Relaxed structures: YRu2GeSi

Films of YRu2GeSi with (100) faces were cut to different thicknesses. Each has the bulk's composition, and bare surfaces. The in-plane lattice was held at the bulk's, and all atoms relaxed.

The (100) surface of YRu2GeSi (I4mm), 4.2 Å film, relaxed in r2SCAN:
10
Lattice="9.6848 0 0 0 4.1974 0 0 0 15.0831" pbc="T T F"
Ge 1.28 2.099 6.112
Ru 2.43 0 6.411
Si 8.216 2.099 6.533
Ru 7.267 0 6.781
Y 5.033 2.099 6.982
Y 0.19 0 8.101
Ru 2.424 2.099 8.302
Si 3.374 0 8.551
Ru 7.273 2.099 8.672
Ge 6.123 0 8.971

The (100) surface of YRu2GeSi (I4mm), 4.2 Å film, relaxed in PBEsol:
10
Lattice="9.6557 0 0 0 4.1662 0 0 0 15.0831" pbc="T T F"
Ge 1.249 2.083 6.126
Ru 2.443 0 6.435
Si 8.225 2.083 6.52
Ru 7.229 0 6.77
Y 5.008 2.083 6.963
Y 0.18 0 8.12
Ru 2.401 2.083 8.313
Si 3.397 0 8.563
Ru 7.271 2.083 8.649
Ge 6.077 0 8.957

The (100) surface of YRu2GeSi (I4mm), 6.2 Å film, relaxed in r2SCAN:
15
Lattice="9.6848 0 0 0 4.1974 0 0 0 17.1663" pbc="T T F"
Ge 1.277 2.099 6.391
Ru 7.31 0 6.543
Si 8.37 2.099 6.493
Ru 2.487 0 6.554
Y 4.805 2.099 6.642
Y 0.005 0 8.583
Si 3.531 0 8.583
Ge 6.041 0 8.583
Ru 2.456 2.099 8.583
Ru 7.307 2.099 8.583
Y 4.805 2.099 10.524
Ru 2.487 0 10.612
Ru 7.31 0 10.624
Si 8.37 2.099 10.673
Ge 1.277 2.099 10.775

The (100) surface of YRu2GeSi (I4mm), 6.2 Å film, relaxed in PBEsol:
15
Lattice="9.6557 0 0 0 4.1662 0 0 0 17.1663" pbc="T T F"
Ge 1.263 2.083 6.397
Si 8.354 2.083 6.495
Ru 2.492 0 6.56
Ru 7.274 0 6.553
Y 4.794 2.083 6.656
Y 0.01 0 8.583
Si 3.532 0 8.583
Ge 6.008 0 8.583
Ru 2.441 2.083 8.583
Ru 7.29 2.083 8.583
Y 4.794 2.083 10.51
Ru 2.492 0 10.607
Ru 7.274 0 10.614
Si 8.354 2.083 10.671
Ge 1.263 2.083 10.77

The (100) surface of YRu2GeSi (I4mm), 8.3 Å film, relaxed in r2SCAN:
20
Lattice="9.6848 0 0 0 4.1974 0 0 0 19.2494" pbc="T T F"
Ge 1.32 2.099 6.38
Ru 2.557 0 6.544
Ru 7.261 0 6.541
Si 8.325 2.099 6.489
Y 4.831 2.099 6.632
Y 9.673 0 8.449
Si 3.54 0 8.627
Ge 6.034 0 8.636
Ru 2.479 2.099 8.564
Ru 7.275 2.099 8.588
Ge 1.192 2.099 10.613
Si 8.382 2.099 10.623
Ru 2.433 0 10.661
Ru 7.321 0 10.686
Y 4.83 2.099 10.801
Y 9.674 0 12.618
Ru 2.419 2.099 12.708
Ru 7.399 2.099 12.706
Si 3.483 0 12.761
Ge 6.162 0 12.869

The (100) surface of YRu2GeSi (I4mm), 8.3 Å film, relaxed in PBEsol:
20
Lattice="9.6557 0 0 0 4.1662 0 0 0 19.2494" pbc="T T F"
Ge 1.3 2.083 6.397
Si 8.314 2.083 6.499
Ru 2.56 0 6.56
Ru 7.223 0 6.56
Y 4.819 2.083 6.655
Y 9.65 0 8.458
Si 3.541 0 8.638
Ge 6.004 0 8.648
Ru 2.472 2.083 8.571
Ru 7.253 2.083 8.592
Ge 1.176 2.083 10.601
Si 8.369 2.083 10.612
Ru 2.425 0 10.657
Ru 7.3 0 10.679
Y 4.822 2.083 10.791
Y 9.647 0 12.594
Ru 2.395 2.083 12.69
Ru 7.388 2.083 12.69
Si 3.486 0 12.75
Ge 6.128 0 12.853
